Relaxed structures: SnSiS4

In SnSiS4, a fraction x of the Sn atoms was replaced by Ti. Every composition used one cell of 24 atoms with 4 of these sites, and the atoms and the lattice relaxed.

TiSnSi2S8 (P-42m), relaxed in PBE+D3(BJ):
{"group": "P-42m", "cell": {"a": 4.918, "c": 10.966}, "sites": [["S", "4n", 0.2359, 0.2359, 0.1414], ["S", "4n", 0.2505, 0.2505, 0.6203], ["Si", "2f", 0, 0.5, 0.5], ["Sn", "1d", 0.5, 0.5, 0], ["Ti", "1a", 0, 0, 0]]}
